Crystal record: Cs4SnGeI12 (R-3m)

Cs4SnGeI12 was built from Cs4TiGeCl12 (R-3m; itself made from Cs2GeCl6 by substitution) by replacing Ti by Sn, then replacing Cl by I.

How was it computed?
r2SCAN: meta-GGA DFT (our DFT code), gave the structure
PBEsol: plane-wave DFT (our DFT code), relaxed for itself

Computing times, on virtual CPUs of a shared Intel Xeon (Granite Rapids) server
Method | k-points | One run
r2SCAN (our DFT code) | 3×3×3 | 81 s on 6 CPUs
r2SCAN (VASP) | 3×3×3 | not given
PBEsol (our DFT code) | 3×3×3 | 1.8 min on 2 CPUs
r2SCAN+D3(BJ)-ATM (our DFT code) | 3×3×3 | 60 s on 2 CPUs
One run is the wall time to compute the 18-atom cell from scratch, at fixed geometry with those k-points, plus any analysis of its bands, orbitals and charges, which differs between methods.

Spin-orbit coupling is left out of the properties listed below, though the crystal holds I. The formation energy's elemental references include the I2 molecule.

Where are the atoms?
The crystal is trigonal (R-3m). Its primitive cell in POSCAR format:
Cs4SnGeI12
1.0
-4.1593 7.2042 0
4.1593 7.2042 0
-4.1593 -2.4014 -13.542
I Sn Ge Cs
12 1 1 4
Direct
0.6223 0.7554 0.6231
0.8823 0.7641 0.8819
0.6223 0.2454 0.6231
0.8823 0.2355 0.8819
0.3536 0.7641 0.8819
0.1323 0.2454 0.6231
0.1177 0.7645 0.1181
0.3777 0.7546 0.3769
0.1177 0.2359 0.1181
0.3777 0.2446 0.3769
0.8677 0.7546 0.3769
0.6464 0.2359 0.1181
0.5 0 0.5
0 0 0
0.1246 0.7508 0.6262
0.3744 0.2512 0.8767
0.6256 0.7488 0.1233
0.8754 0.2492 0.3738

What is known of its stability?
At 0 K, the machine-learned potential PET-OMAD-S finds no imaginary vibration in a supercell of 72 atoms.

What does the calculation predict?
Property | Method and value
Band gap (eV) | r2SCAN gives 0.10, PBEsol gives 0.00
Formation energy (eV/atom) | r2SCAN gives −1.160, PBEsol gives −1.076
Volume per atom (Å³) | r2SCAN gives 45.09, PBEsol gives 41.59

The r2SCAN gap is so narrow that the bands may be crossed or inverted.